Relaxed structures: Zr2AlC

One point defect at a time was put into Zr2AlC: Al vacancy; Zr vacancy. The perfect cell has 32 atoms. Its lattice was held, and the atoms relaxed.

A neutral Al vacancy in Zr2AlC (P63/mmc), 32-atom cell, relaxed in r2SCAN (VASP):
{"group": "P-6m2", "cell": {"a": 6.639, "c": 14.577}, "sites": [["Al", "1e", "2/3", "1/3", 0], ["Al", "3j", 0.1707, 0.3413, 0], ["Al", "3k", 0.5163, 0.0326, 0.5], ["C", "2h", "1/3", "2/3", 0.2531], ["C", "6n", 0.3317, 0.1659, 0.2513], ["Zr", "2g", 0, 0, 0.1645], ["Zr", "2i", "2/3", "1/3", 0.3361], ["Zr", "6n", 0.1683, 0.3366, 0.3383], ["Zr", "6n", 0.5, 0, 0.1643]]}

A neutral Al vacancy in Zr2AlC (P63/mmc), 32-atom cell, relaxed in PBEsol (Quantum ESPRESSO):
{"group": "P-6m2", "cell": {"a": 6.578, "c": 14.503}, "sites": [["Al", "1e", "2/3", "1/3", 0], ["Al", "3j", 0.1686, 0.3371, 0], ["Al", "3k", 0.5131, 0.0263, 0.5], ["C", "2h", "1/3", "2/3", 0.2525], ["C", "6n", 0.332, 0.166, 0.2514], ["Zr", "2g", 0, 0, 0.165], ["Zr", "2i", "2/3", "1/3", 0.3366], ["Zr", "6n", 0.1681, 0.3362, 0.3382], ["Zr", "6n", 0.5, 0.0001, 0.1648]]}

A neutral Zr vacancy in Zr2AlC (P63/mmc), 32-atom cell, relaxed in r2SCAN (VASP):
{"group": "P3m1", "cell": {"a": 6.639, "c": 14.577}, "sites": [["Al", "1a", 0, 0, 0.7515], ["Al", "1c", "2/3", "1/3", 0.2527], ["Al", "3d", 0.0342, 0.5171, 0.7503], ["Al", "3d", 0.1841, 0.3683, 0.2516], ["C", "1b", "1/3", "2/3", 0.0034], ["C", "1b", "1/3", "2/3", 0.5013], ["C", "3d", 0.3332, 0.1666, 0.5013], ["C", "3d", 0.3523, 0.1761, 0.9929], ["Zr", "1a", 0, 0, 0.4115], ["Zr", "1c", "2/3", "1/3", 0.5906], ["Zr", "1c", "2/3", "1/3", 0.9042], ["Zr", "3d", 0.1634, 0.3267, 0.9172], ["Zr", "3d", 0.1667, 0.3334, 0.5871], ["Zr", "3d", 0.5001, 0.0002, 0.4143], ["Zr", "3d", 0.5045, 0.009, 0.0847]]}

A neutral Zr vacancy in Zr2AlC (P63/mmc), 32-atom cell, relaxed in PBEsol (Quantum ESPRESSO):
{"group": "P3m1", "cell": {"a": 6.578, "c": 14.503}, "sites": [["Al", "1a", 0, 0, 0.7518], ["Al", "1c", "2/3", "1/3", 0.2518], ["Al", "3d", 0.0255, 0.5128, 0.7503], ["Al", "3d", 0.18, 0.3599, 0.2519], ["C", "1b", "1/3", "2/3", 0.003], ["C", "1b", "1/3", "2/3", 0.501], ["C", "3d", 0.3333, 0.1667, 0.5011], ["C", "3d", 0.351, 0.1755, 0.9939], ["Zr", "1a", 0, 0, 0.4124], ["Zr", "1c", "2/3", "1/3", 0.5894], ["Zr", "1c", "2/3", "1/3", 0.9051], ["Zr", "3d", 0.1636, 0.3271, 0.9172], ["Zr", "3d", 0.1666, 0.3332, 0.5868], ["Zr", "3d", 0.5003, 0.0006, 0.4143], ["Zr", "3d", 0.5045, 0.0089, 0.0842]]}
